Monoclinic Ir3NiGe4 from first principles

The starting structure is a calculated one from the Open Quantum Materials Database.

How was it computed?
Structure relaxed by r2SCAN in the program VASP. Relaxed separately: the machine-learned potential MACE-MPA-0.

Computing times, on virtual CPUs of a shared Intel Xeon server
Method | k-points | One run
r2SCAN (VASP) | 7×11×7 | not given
r2SCAN (GPAW) | 7×11×7 | 7.1 min on 8 CPUs
MACE-MPA-0 | n/a | under 1 s on 1 CPU
One run is the wall time to compute the 8-atom cell from scratch, at fixed geometry with those k-points, plus any analysis of its bands, orbitals and charges, which differs between methods.

The properties listed below are for a state with no moment on Ni. The density of states is a broadened average over interpolated bands, and can be 20% or more from the value at the Fermi level itself.

What does the calculation predict?
Method | Formation energy (eV/atom) | Volume per atom (Å³) | Bulk modulus (GPa) | Density of states at E_F (states/eV per atom)
r2SCAN | −0.356 | 15.14 | n/a | 0.33
MACE-MPA-0 | −0.328 | 15.43 | 159 | n/a

It has no band gap in r2SCAN.

What is known of its stability?
At 0 K, MACE-MPA-0 finds no imaginary vibration in a supercell of 64 atoms.

Where are the atoms?
The crystal is monoclinic (Pm). Its primitive cell in extended XYZ format, in Å:
8
Lattice="5.4963 0 0.0017 0 3.536 0 -0.0143 0 6.2313" pbc="T T T"
Ni -0.006 0 6.219
Ge 4.45 0 3.912
Ge 1.709 0 1.727
Ge 3.817 1.768 0.79
Ge 1.043 1.768 4.923
Ir 2.745 0 5.666
Ir 2.764 1.768 3.141
Ir 0.032 1.768 2.543